Relaxed structures: K2Bi8Se13

In K2Bi8Se13, one Se atom in 26 (site 4 of 7) was replaced by As, Sb or I. All runs used one cell of 46 atoms, in which the atoms and the lattice relaxed.

K2Bi8Se13 (P-1), relaxed in r2SCAN:
{"group": "P-1", "cell": {"a": 4.19, "b": 12.286, "c": 13.899, "alpha": 92.37, "beta": 98.67, "gamma": 90.01}, "sites": [["Bi", "2i", 0.0752, 0.2057, 0.1503], ["Bi", "2i", 0.1886, 0.9559, 0.3772], ["Bi", "2i", 0.2825, 0.6305, 0.5648], ["Bi", "2i", 0.4416, 0.1187, 0.8831], ["K", "2i", 0.4121, 0.4458, 0.8242], ["Se", "1a", 0, 0, 0], ["Se", "2i", 0.1095, 0.775, 0.2192], ["Se", "2i", 0.1403, 0.3829, 0.2806], ["Se", "2i", 0.2562, 0.1409, 0.5122], ["Se", "2i", 0.2902, 0.4117, 0.5805], ["Se", "2i", 0.3708, 0.9291, 0.7415], ["Se", "2i", 0.481, 0.7003, 0.9621]]}

K2Bi8Se13 (P-1), relaxed in PBEsol:
{"group": "P-1", "cell": {"a": 4.147, "b": 12.075, "c": 13.717, "alpha": 92.04, "beta": 98.69, "gamma": 90.01}, "sites": [["Bi", "2i", 0.0757, 0.2036, 0.1513], ["Bi", "2i", 0.1888, 0.9529, 0.3777], ["Bi", "2i", 0.2813, 0.6345, 0.5624], ["Bi", "2i", 0.4415, 0.1203, 0.883], ["K", "2i", 0.4129, 0.4492, 0.826], ["Se", "1a", 0, 0, 0], ["Se", "2i", 0.1108, 0.7712, 0.2218], ["Se", "2i", 0.1409, 0.3834, 0.2819], ["Se", "2i", 0.2547, 0.1458, 0.509], ["Se", "2i", 0.2914, 0.4112, 0.583], ["Se", "2i", 0.3696, 0.9284, 0.7391], ["Se", "2i", 0.4816, 0.6993, 0.9632]]}

As substituting for Se (site 4 of 7) in K2Bi8Se13 (P-1), 1 in 26, relaxed in r2SCAN:
46
Lattice="-0.0007 8.3707 -0.0002 0.4936 0.0003 -12.2055 -13.7357 -2.0915 0.0043" pbc="T T T"
Bi -4.788 -0.07 -11.558
Bi -4.779 4.257 -11.554
Se -9.703 0.002 -11.349
Se -9.703 4.185 -11.349
Bi -1.203 2.091 -10.81
Bi -1.183 6.28 -10.769
Se -6.317 2.094 -10.462
As -6.371 6.277 -10.378
Bi -11.274 2.092 -9.699
Bi -11.27 6.279 -9.692
Se -2.627 -0.004 -9.445
Se -2.627 4.19 -9.444
Se -12.86 0.002 -8.555
Se -12.854 4.185 -8.542
Bi -7.442 0.007 -7.716
Bi -7.448 4.183 -7.717
Se -9.565 2.093 -7.53
Se -9.568 6.281 -7.524
Se -5.464 2.095 -7.189
Se -5.451 6.28 -7.239
K -2.124 2.093 -6.756
K -2.104 6.279 -6.737
K -11.119 0.002 -5.463
K -11.114 4.186 -5.46
Se -7.769 -0.003 -5.017
Se -7.77 4.191 -5.016
Se -3.666 -0.001 -4.669
Se -3.666 4.187 -4.666
Bi -5.785 2.094 -4.504
Bi -5.807 6.281 -4.511
Se -0.352 2.09 -3.662
Se -0.325 6.281 -3.673
Se -10.601 2.093 -2.776
Se -10.599 6.282 -2.765
Bi -1.973 0.018 -2.475
Bi -1.983 4.166 -2.468
Se -6.95 -0.025 -1.714
Se -6.942 4.209 -1.714
Bi -12.076 0.003 -1.476
Bi -12.099 4.185 -1.507
Se -3.461 2.093 -0.93
Se -3.512 6.277 -0.861
Bi -8.544 2.097 -0.558
Bi -8.52 6.268 -0.514
Se -13.728 -2.089 -0.007
Se -13.724 2.093 0

As substituting for Se (site 4 of 7) in K2Bi8Se13 (P-1), 1 in 26, relaxed in PBEsol:
46
Lattice="-0.0004 8.2965 0.0012 0.4508 -0.0017 -11.9351 -13.5751 -2.0734 -0.0378" pbc="T T T"
Bi -4.738 -0.068 -11.263
Bi -4.732 4.216 -11.258
Se -9.587 0.013 -11.122
Se -9.589 4.134 -11.12
Bi -1.22 2.07 -10.545
Bi -1.192 6.225 -10.512
Se -6.313 2.074 -10.201
As -6.338 6.223 -10.045
Bi -11.165 2.07 -9.554
Bi -11.155 6.224 -9.543
Se -2.642 -0.004 -9.176
Se -2.638 4.149 -9.175
Se -12.751 -0.004 -8.39
Se -12.74 4.151 -8.376
Bi -7.371 0.019 -7.635
Bi -7.378 4.126 -7.634
Se -9.475 2.07 -7.376
Se -9.465 6.223 -7.376
Se -5.389 6.22 -7.183
Se -5.403 2.075 -7.069
K -2.102 2.072 -6.561
K -2.075 6.222 -6.551
K -11.04 -0.008 -5.409
K -11.033 4.153 -5.403
Se -7.74 -0.001 -4.922
Se -7.741 4.146 -4.92
Se -3.682 -0.014 -4.606
Se -3.681 4.158 -4.604
Bi -5.775 2.071 -4.376
Bi -5.812 6.221 -4.384
Se -0.356 2.07 -3.607
Se -0.34 6.229 -3.609
Se -10.452 2.071 -2.8
Se -10.411 6.226 -2.752
Bi -1.985 0.016 -2.42
Bi -1.99 4.132 -2.417
Se -6.8 -0.042 -1.759
Se -6.793 4.193 -1.756
Bi -11.925 0.005 -1.492
Bi -11.941 4.145 -1.509
Se -3.489 2.078 -0.903
Se -3.511 6.221 -0.856
Bi -8.408 2.079 -0.625
Bi -8.389 6.218 -0.553
Se -13.571 2.076 -0.051
Se -13.572 6.223 -0.055

Sb substituting for Se (site 4 of 7) in K2Bi8Se13 (P-1), 1 in 26, relaxed in r2SCAN:
46
Lattice="-0.0003 8.4083 0.0007 0.5165 -0.001 -12.194 -13.8123 -2.1015 0.027" pbc="T T T"
Bi -4.702 -0.021 -11.551
Bi -4.687 4.221 -11.536
Se -9.763 0.024 -11.342
Se -9.759 4.176 -11.337
Bi -1.139 2.09 -10.807
Bi -1.143 6.317 -10.785
Se -6.269 2.099 -10.457
Sb -6.383 6.304 -10.199
Bi -11.326 2.106 -9.7
Bi -11.315 6.302 -9.659
Se -2.572 0.007 -9.445
Se -2.564 4.194 -9.443
Se -12.904 -0.009 -8.541
Se -12.895 4.21 -8.522
Bi -7.533 0.034 -7.651
Bi -7.537 4.173 -7.648
Se -9.64 2.1 -7.491
Se -9.631 6.309 -7.474
Se -5.519 6.306 -7.253
Se -5.526 2.104 -7.154
K -2.157 2.1 -6.741
K -2.139 6.308 -6.737
K -11.186 0.005 -5.431
K -11.178 4.199 -5.429
Se -7.812 -0.001 -4.951
Se -7.812 4.206 -4.949
Se -3.716 -0.012 -4.661
Se -3.717 4.216 -4.666
Bi -5.8 2.1 -4.463
Bi -5.873 6.311 -4.453
Se -0.354 2.1 -3.689
Se -0.32 6.308 -3.698
Se -10.655 2.095 -2.745
Se -10.659 6.314 -2.746
Bi -1.967 0.016 -2.5
Bi -1.985 4.187 -2.507
Se -6.99 -0.061 -1.676
Se -6.984 4.264 -1.672
Bi -12.148 0.026 -1.457
Bi -12.174 4.181 -1.488
Se -3.419 2.103 -0.957
Se -3.492 6.303 -0.866
Bi -8.651 6.3 -0.596
Bi -8.571 2.11 -0.532
Se -13.784 2.111 0.001
Se -13.789 6.297 0.002

Sb substituting for Se (site 4 of 7) in K2Bi8Se13 (P-1), 1 in 26, relaxed in PBEsol:
46
Lattice="-0.0009 8.3233 0.0013 0.4709 -0.002 -12.0001 -13.6113 -2.0793 -0.0167" pbc="T T T"
Bi -4.669 -0.023 -11.35
Bi -4.658 4.179 -11.338
Se -9.61 0.02 -11.196
Se -9.61 4.141 -11.193
Bi -1.16 2.069 -10.618
Bi -1.156 6.251 -10.598
Se -6.253 2.078 -10.257
Sb -6.382 6.239 -10.004
Bi -11.178 2.082 -9.62
Bi -11.155 6.241 -9.581
Se -2.593 0.005 -9.254
Se -2.581 4.153 -9.253
Se -12.756 -0.008 -8.446
Se -12.746 4.169 -8.431
Bi -7.422 0.042 -7.582
Bi -7.425 4.12 -7.579
Se -9.525 2.078 -7.396
Se -9.503 6.244 -7.379
Se -5.43 6.241 -7.16
Se -5.433 2.081 -7.054
K -2.125 2.078 -6.601
K -2.107 6.244 -6.603
K -11.071 0.004 -5.42
K -11.064 4.157 -5.415
Se -7.761 0.005 -4.872
Se -7.761 4.156 -4.869
Se -3.699 -0.019 -4.609
Se -3.702 4.179 -4.616
Bi -5.773 2.077 -4.355
Bi -5.837 6.244 -4.336
Se -0.352 2.08 -3.642
Se -0.335 6.244 -3.646
Se -10.465 2.076 -2.781
Se -10.476 6.25 -2.788
Bi -1.986 4.151 -2.453
Bi -1.97 0.011 -2.444
Se -6.823 -0.056 -1.742
Se -6.817 4.222 -1.737
Bi -11.968 0.022 -1.496
Bi -11.983 4.144 -1.514
Se -3.441 2.081 -0.931
Se -3.486 6.241 -0.871
Bi -8.489 6.241 -0.655
Bi -8.422 2.088 -0.594
Se -13.59 2.089 -0.048
Se -13.585 6.236 -0.045

I substituting for Se (site 4 of 7) in K2Bi8Se13 (P-1), 1 in 26, relaxed in r2SCAN:
46
Lattice="-0.0008 8.5319 0 0.5343 -0.0001 -12.3548 -13.6971 -2.1317 0.0524" pbc="T T T"
Bi -4.524 0.116 -11.936
Bi -4.52 4.149 -11.93
Se -9.657 -0.006 -11.461
Se -9.655 4.272 -11.444
Bi -1.107 6.41 -10.92
Bi -1.036 2.121 -10.828
Se -6.092 2.131 -10.642
I -6.273 6.397 -10.448
Bi -11.192 2.148 -9.804
Bi -11.191 6.386 -9.791
Se -2.524 0.012 -9.63
Se -2.518 4.253 -9.634
Se -12.779 0.001 -8.653
Se -12.771 4.265 -8.668
Bi -7.453 0.009 -7.654
Se -9.553 2.131 -7.562
Bi -7.442 4.26 -7.646
Se -9.558 6.404 -7.542
Se -5.484 2.135 -7.199
Se -5.49 6.4 -7.139
K -2.167 2.135 -6.87
K -2.165 6.399 -6.907
K -11.048 0.023 -5.409
K -11.038 4.247 -5.428
Se -7.733 0.01 -4.973
Se -7.731 4.259 -4.969
Se -3.659 -0.014 -4.72
Se -3.662 4.283 -4.729
Bi -5.778 2.132 -4.505
Bi -5.749 6.404 -4.462
Se -0.398 2.132 -3.699
Se -0.382 6.4 -3.71
Se -10.609 2.135 -2.671
Se -10.617 6.4 -2.728
Bi -1.912 -0.034 -2.584
Bi -1.926 4.3 -2.6
Se -6.985 0.008 -1.707
Se -6.985 4.26 -1.701
Bi -12.06 0.04 -1.365
Bi -12.041 4.227 -1.34
Se -3.542 2.133 -0.905
Se -3.498 6.398 -0.92
Bi -8.644 6.407 -0.726
Bi -8.496 2.129 -0.472
Se -13.671 2.138 0.035
Se -13.682 6.396 0.051

I substituting for Se (site 4 of 7) in K2Bi8Se13 (P-1), 1 in 26, relaxed in PBEsol:
46
Lattice="-0.0009 8.4451 0.0005 0.488 -0.0008 -12.1435 -13.5136 -2.1098 0.0081" pbc="T T T"
Bi -4.514 0.108 -11.711
Bi -4.51 4.112 -11.706
Se -9.53 -0.013 -11.289
Se -9.524 4.236 -11.28
Bi -1.066 2.1 -10.659
Bi -1.127 6.343 -10.719
Se -6.087 2.109 -10.416
I -6.257 6.332 -10.268
Bi -11.06 2.121 -9.703
Bi -11.06 6.325 -9.68
Se -2.557 0.01 -9.435
Se -2.548 4.21 -9.44
Se -12.636 0.005 -8.531
Se -12.642 4.218 -8.547
Bi -7.339 0.016 -7.579
Bi -7.337 4.209 -7.572
Se -9.433 2.109 -7.461
Se -9.433 6.338 -7.443
Se -5.397 2.113 -7.086
Se -5.408 6.335 -7.035
K -2.136 6.334 -6.75
K -2.132 2.112 -6.72
K -10.942 0.023 -5.41
K -10.935 4.203 -5.429
Se -7.679 0.008 -4.896
Se -7.678 4.215 -4.891
Se -3.65 4.236 -4.658
Se -3.646 -0.012 -4.65
Bi -5.737 2.11 -4.381
Bi -5.727 6.337 -4.348
Se -0.367 6.334 -3.658
Se -0.389 2.112 -3.641
Se -10.476 6.335 -2.776
Se -10.439 2.113 -2.711
Bi -1.909 -0.033 -2.51
Bi -1.922 4.256 -2.524
Se -6.856 0.012 -1.754
Se -6.858 4.213 -1.749
Bi -11.903 0.034 -1.414
Bi -11.883 4.191 -1.399
Se -3.491 2.111 -0.918
Se -3.488 6.334 -0.921
Bi -8.519 6.34 -0.764
Bi -8.389 2.109 -0.511
Se -13.497 2.116 -0.008
Se -13.498 6.331 0
